Relaxed structures: CdZn3Se3Te

In CdZn3Se3Te, every Zn atom was replaced by Be, Mg or Pb. Each began in the structure of CdZn3Se3Te, and the atoms and the lattice relaxed within its symmetry.

CdZn3Se3Te (R3m), relaxed in PBEsol+U (VASP):
{"group": "R3m", "cell": {"a": 8.23, "c": 10.033}, "sites": [["Cd", "3a", 0, 0, 0.0101], ["Se", "9b", 0.1757, 0.3513, 0.0867], ["Te", "3a", 0, 0, 0.7385], ["Zn", "9b", 0.0123, 0.5061, 0.9972]]}

CdZn3Se3Te (R3m), relaxed in revTPSS (VASP):
{"group": "R3m", "cell": {"a": 8.306, "c": 10.119}, "sites": [["Cd", "3a", 0, 0, 0.0112], ["Se", "9b", 0.175, 0.3501, 0.0858], ["Te", "3a", 0, 0, 0.7404], ["Zn", "9b", 0.0106, 0.5053, 0.997]]}

CdZn3Se3Te (R3m), relaxed in HISS (our DFT code):
{"group": "R3m", "cell": {"a": 8.336, "c": 10.167}, "sites": [["Cd", "3a", 0, 0, 0.0098], ["Se", "9b", 0.174, 0.348, 0.0859], ["Te", "3a", 0, 0, 0.7404], ["Zn", "9b", 0.0116, 0.5058, 0.9974]]}

CdZn3Se3Te (R3m), relaxed in LDA (CP2K):
{"group": "R3m", "cell": {"a": 8.228, "c": 10.038}, "sites": [["Cd", "3a", 0, 0, 0.011], ["Se", "9b", 0.1747, 0.3494, 0.086], ["Te", "3a", 0, 0, 0.7404], ["Zn", "9b", 0.0114, 0.5057, 0.9969]]}

CdBe3Se3Te (R3m), relaxed in PBEsol (our DFT code):
{"group": "R3m", "cell": {"a": 7.791, "c": 9.479}, "sites": [["Be", "9b", 0.0117, 0.5059, 0.9964], ["Cd", "3a", 0, 0, 0.0145], ["Se", "9b", 0.1825, 0.365, 0.0879], ["Te", "3a", 0, 0, 0.7325]]}

CdBe3Se3Te (R3m), relaxed in r2SCAN (our DFT code):
{"group": "R3m", "cell": {"a": 7.855, "c": 9.557}, "sites": [["Be", "9b", 0.0118, 0.5059, 0.9968], ["Cd", "3a", 0, 0, 0.0142], ["Se", "9b", 0.1822, 0.3644, 0.0876], ["Te", "3a", 0, 0, 0.7327]]}

CdBe3Se3Te (R3m), relaxed in PBEsol+U (VASP):
{"group": "R3m", "cell": {"a": 7.8, "c": 9.489}, "sites": [["Be", "9b", 0.0119, 0.5059, 0.9964], ["Cd", "3a", 0, 0, 0.0142], ["Se", "9b", 0.1826, 0.3651, 0.088], ["Te", "3a", 0, 0, 0.7324]]}

CdBe3Se3Te (R3m), relaxed in revTPSS (VASP):
{"group": "R3m", "cell": {"a": 7.861, "c": 9.533}, "sites": [["Be", "9b", 0.0112, 0.5056, 0.9963], ["Cd", "3a", 0, 0, 0.0156], ["Se", "9b", 0.1828, 0.3655, 0.0874], ["Te", "3a", 0, 0, 0.7333]]}

CdMg3Se3Te (R3m), relaxed in PBEsol (our DFT code):
{"group": "R3m", "cell": {"a": 8.618, "c": 10.538}, "sites": [["Cd", "3a", 0, 0, 0.0063], ["Mg", "9b", 0.0158, 0.5079, 0.9973], ["Se", "9b", 0.1689, 0.3378, 0.0856], ["Te", "3a", 0, 0, 0.7448]]}

CdMg3Se3Te (R3m), relaxed in r2SCAN (our DFT code):
{"group": "R3m", "cell": {"a": 8.656, "c": 10.574}, "sites": [["Cd", "3a", 0, 0, 0.007], ["Mg", "9b", 0.0154, 0.5077, 0.9972], ["Se", "9b", 0.1699, 0.3398, 0.0857], ["Te", "3a", 0, 0, 0.7445]]}

CdMg3Se3Te (R3m), relaxed in PBEsol+U (VASP):
{"group": "R3m", "cell": {"a": 8.62, "c": 10.539}, "sites": [["Cd", "3a", 0, 0, 0.0059], ["Mg", "9b", 0.016, 0.508, 0.9974], ["Se", "9b", 0.1691, 0.3382, 0.0858], ["Te", "3a", 0, 0, 0.7443]]}

CdMg3Se3Te (R3m), relaxed in revTPSS (VASP):
{"group": "R3m", "cell": {"a": 8.682, "c": 10.597}, "sites": [["Cd", "3a", 0, 0, 0.0063], ["Mg", "9b", 0.0157, 0.5078, 0.9973], ["Se", "9b", 0.1697, 0.3395, 0.0857], ["Te", "3a", 0, 0, 0.7445]]}

CdPb3Se3Te (R3m), relaxed in HSE06 (our DFT code):
{"group": "R3m", "cell": {"a": 10.201, "c": 8.772}, "sites": [["Cd", "3a", 0, 0, 0.9986], ["Pb", "9b", 0.0211, 0.5106, 0.0501], ["Se", "9b", 0.0415, 0.5207, 0.7305], ["Te", "3a", 0, 0, 0.6597]]}

CdPb3Se3Te (R3m), relaxed in PBEsol+U (VASP):
{"group": "R3m", "cell": {"a": 10.111, "c": 8.312}, "sites": [["Cd", "3a", 0, 0, 0.0036], ["Pb", "9b", 0.019, 0.5095, 0.0628], ["Se", "9b", 0.0391, 0.5196, 0.7216], ["Te", "3a", 0, 0, 0.643]]}

CdPb3Se3Te (R3m), relaxed in revTPSS (VASP) (doubtful: it relaxed to a cell whose proportions differ from the given one's by over 8%):
{"group": "R3m", "cell": {"a": 10.238, "c": 8.09}, "sites": [["Cd", "3a", 0, 0, 0.014], ["Pb", "9b", 0.0159, 0.5079, 0.069], ["Se", "9b", 0.0391, 0.5195, 0.7152], ["Te", "3a", 0, 0, 0.6334]]}

CdPb3Se3Te (R3m), relaxed in HISS (our DFT code):
{"group": "R3m", "cell": {"a": 10.167, "c": 8.698}, "sites": [["Cd", "3a", 0, 0, 0.9987], ["Pb", "9b", 0.0208, 0.5104, 0.0502], ["Se", "9b", 0.0422, 0.5211, 0.7306], ["Te", "3a", 0, 0, 0.6589]]}

CdPb3Se3Te (R3m), relaxed in LDA (CP2K):
{"group": "R3m", "cell": {"a": 10.002, "c": 8.306}, "sites": [["Cd", "3a", 0, 0, 0.0049], ["Pb", "9b", 0.0189, 0.5095, 0.0578], ["Se", "9b", 0.038, 0.519, 0.7245], ["Te", "3a", 0, 0, 0.6482]]}
